Crystal record: Ta6W5Co (Immm)

This crystal was modelled from Ta6W5Mo (Immm) by replacing Mo by Co.

The geometry is from r2SCAN (500 eV cutoff) under symmetry constraints. Values from the hybrid HSE06, PBEsol and the machine-learned potential MACE-MPA-0 follow a separate relaxation.

Computing times, on virtual CPUs of a shared AMD EPYC server
Method | k-points | One run
r2SCAN | 7×7×7 | 2.6 min on 1 CPU
PBEsol | 7×7×7 | 77 s on 1 CPU
r2SCAN+rVV10 | 7×7×7 | 88 s on 1 CPU
HSE06 | 7×7×7 | 75 s on 16 CPUs
HISS | 7×7×7 | 65 s on 16 CPUs
MACE-MPA-0 | n/a | under 1 s on 1 CPU
One run is the wall time to compute the 12-atom cell from scratch, at fixed geometry with those k-points, plus any analysis of its bands, orbitals and charges, which differs between methods.

The properties listed below are for a state with no moment on Co. HSE06 tends to make a metal's bands too wide and its moments too large, so a GGA is often nearer to measurement. The density of states is a broadened average over interpolated bands, and can be 20% or more from the value at the Fermi level itself.

data_Ta6W5Co
_symmetry_space_group_name_H-M 'Immm'
_symmetry_Int_Tables_number 71
_cell_length_a 4.531
_cell_length_b 6.399
_cell_length_c 13.577
_cell_angle_alpha 90
_cell_angle_beta 90
_cell_angle_gamma 90
loop_
_atom_site_label
_atom_site_fract_x
_atom_site_fract_y
_atom_site_fract_z
Co1 0 0 0.5
Ta1 0 0.2519 0
Ta2 0 0.2493 0.3343
W1 0.5 0 0
W2 0 0 0.1662
W3 0 0.5 0.1653

At 0 K, PBEsol finds no imaginary vibration at the zone centre.

Property | r2SCAN | HSE06 | PBEsol | MACE-MPA-0
Formation energy (eV/atom) | −0.073 | −0.046 | −0.091 | −0.101
Volume per atom (Å³) | 16.40 | 16.38 | 16.13 | 16.67
Bulk modulus (GPa) | 252 | n/a | 258 | 287
Density of states within 0.4 eV of E_F (states/eV per atom) | 0.60 | 0.47 | 0.64 | n/a
Shear modulus (GPa) | 103 | n/a | 106 | 105
Debye temperature from elasticity (K) | 319 | n/a | 323 | 324
Highest phonon at Γ (cm⁻¹) | n/a | n/a | 207 | 192

It has no band gap in r2SCAN, and the states at the Fermi level are mainly W d and Ta d. It has none in HSE06 or HISS either.